Relaxed structures: Ga6AlN7

In Ga6AlN7, every Ga atom was replaced by Ti, Y or In. Each began in the structure of Ga6AlN7, and the atoms and the lattice relaxed within its symmetry.

Ti6AlN7 (C2/m), held on the lattice of Ga6AlN7, relaxed in PBE:
{"group": "C2/m", "cell": {"a": 9.488, "b": 4.239, "c": 6.709, "beta": 98.12}, "sites": [["Al", "2a", 0, 0, 0], ["N", "2b", 0, 0.5, 0], ["N", "4i", 0.0688, 0, 0.725], ["N", "4i", 0.1446, 0.5, 0.4301], ["N", "4i", 0.2052, 0, 0.136], ["Ti", "4i", 0.0721, 0.5, 0.7093], ["Ti", "4i", 0.1413, 0, 0.4272], ["Ti", "4i", 0.2143, 0.5, 0.1481]]}
